Computed properties of Ge2SnCl7F (Cm)

Ge2SnCl7F was modelled from Ge2SnF8 (C2/m) by replacing 87.5% of the F by Cl in an ordered pattern.

r2SCAN+rVV10: meta-GGA DFT (VASP), gave the structure
HSE06: hybrid DFT (VASP), at the r2SCAN+rVV10 geometry
rev-vdW-DF2: plane-wave DFT (Quantum ESPRESSO), relaxed for itself

Computing times, on virtual CPUs of a shared Intel Xeon server
Method | k-points | One run
r2SCAN+rVV10 (VASP) | 5×5×6 | not given
rev-vdW-DF2 (Quantum ESPRESSO) | 5×5×6 | 4.2 min on 16 CPUs
HSEsol (VASP) | 3×3×3 | not given
HSE06 (VASP) | 3×3×3 | not given
One run is the wall time to compute the 11-atom cell from scratch, at fixed geometry with those k-points, plus any analysis of its bands, orbitals and charges, which differs between methods. Semilocal runs correct the energies, forces and stresses of HSE06 (VASP) for a coarse k-mesh, and a single run's time leaves them out.

The HSE06 k-mesh is coarse, which can put its gap about 0.05 eV off.

The crystal is monoclinic (Cm). Its primitive cell in fractional coordinates:
a, b, c = 7.068, 7.068, 6.052 Å; α, β, γ = 104.92°, 104.92°, 76.29°
F 0.1324 0.1324 0.8011
Cl 0.8864 0.8864 0.2633
Cl 0.399 0.399 0.1736
Cl 0.5863 0.5863 0.8184
Cl 0.9527 0.3391 0.2402
Cl 0.0636 0.6782 0.7414
Cl 0.6782 0.0636 0.7414
Cl 0.3391 0.9527 0.2402
Ge 0.3133 0.3133 0.7751
Ge 0.6434 0.6434 0.2125
Sn 0.0056 0.0056 0.9926

Its r2SCAN+rVV10 energy of mixing from Ge2SnF8 and Ge2SnCl8 in the C2/m structure is +13 meV/atom.

Property | Method and value
Band gap (eV) | r2SCAN+rVV10 gives 2.14, HSE06 gives 2.73, rev-vdW-DF2 gives 1.77
Formation energy (eV/atom) | r2SCAN+rVV10 gives −1.182, rev-vdW-DF2 gives −1.134
Volume per atom (Å³) | r2SCAN+rVV10 gives 25.23, rev-vdW-DF2 gives 25.71
Harmonic-mean electron mass (m_e) | r2SCAN+rVV10 gives 0.729
Harmonic-mean hole mass (m_e) | r2SCAN+rVV10 gives 1.04

In r2SCAN+rVV10 the gap is nearly direct; the valence edge is mainly Cl p and Ge s; the conduction edge is mainly Sn s and Cl p.